Computed properties of AlIn5NAs5 (Pm)

AlIn5NAs5 was derived from In6PAs5 (Pm; itself made from InAs by substitution) by replacing 16.7% of the In by Al in an ordered pattern, then replacing P by N.

r2SCAN: meta-GGA DFT (VASP), gave the structure
PBEsol: plane-wave DFT (Quantum ESPRESSO), relaxed for itself
MACE-MPA-0: machine-learned potential, relaxed for itself

Computing times, on virtual CPUs of a shared server
Method | k-points | One run
r2SCAN (VASP) | 4×7×3 | not given
r2SCAN (GPAW) | 4×7×3 | 18 min on 8 CPUs
PBEsol (Quantum ESPRESSO) | 4×7×3 | not given
revTPSS (VASP) | 4×7×3 | not given
MACE-MPA-0 | n/a | under 1 s on 1 CPU
One run is the wall time to compute the 12-atom cell from scratch, at fixed geometry with those k-points, plus any analysis of its bands, orbitals and charges, which differs between methods.

A machine-learned potential finds that this structure, once disturbed, distorts and gains at least 51 meV per atom.

The crystal is monoclinic (Pm). Its primitive cell in extended XYZ format, in Å:
12
Lattice="0.0529 7.1669 0 0 0 4.0867 10.1502 0.0751 0" pbc="T T T"
N 0.147 3.45 2.043
As 0.054 0.139 0
As 3.075 2.559 0
As 7.048 4.739 0
As 3.41 5.956 2.043
As 6.653 1.32 2.043
Al 0.642 2.68 0
In 4.44 4.763 0
In 7.607 0.068 0
In 0.773 5.68 2.043
In 4.013 1.288 2.043
In 8.079 3.53 2.043

Al has 2 As at 2.44 to 2.61 and 2 N at 2.24 Å.

Formation energy (eV/atom): r2SCAN gives −0.263, PBEsol gives −0.103, MACE-MPA-0 gives −0.144
Volume per atom (Å³): r2SCAN gives 24.77, PBEsol gives 24.48, MACE-MPA-0 gives 25.56

It has no band gap in r2SCAN. The tight-binding model GFN1-xTB has no result, as it failed a test of convergence.

At 0 K, MACE-MPA-0 finds it unstable, with imaginary vibration at the zone centre (down to 227i cm⁻¹).